Relaxed structures: Sc2AlN3

Films of Sc2AlN3 with (001) faces were cut to different thicknesses. Each has the bulk's composition, and bare surfaces. Indices refer to the conventional cell of the ordered crystal (Immm). On the cubic axes of the simpler crystal in which Sc and Al aren't told apart, (001) is of the type {110}. The in-plane lattice was held at the bulk's, and all atoms relaxed.

The (001) surface of Sc2AlN3 (Immm), 13.7 Å film, relaxed in PBEsol (VASP):
18
Lattice="3.0607 0 0 0 4.4194 0 0 0 25.2063" pbc="T T F"
Sc 1.53 2.21 6.605
N 1.53 0 6.681
Al 0 0 7.92
N 0 2.21 7.978
N 1.53 0 9.489
Sc 1.53 2.21 9.59
Sc 0 0 11.069
N 0 2.21 11.166
N 1.53 0 12.603
Al 1.53 2.21 12.603
N 0 2.21 14.04
Sc 0 0 14.137
Sc 1.53 2.21 15.617
N 1.53 0 15.717
N 0 2.21 17.228
Al 0 0 17.286
N 1.53 0 18.526
Sc 1.53 2.21 18.601
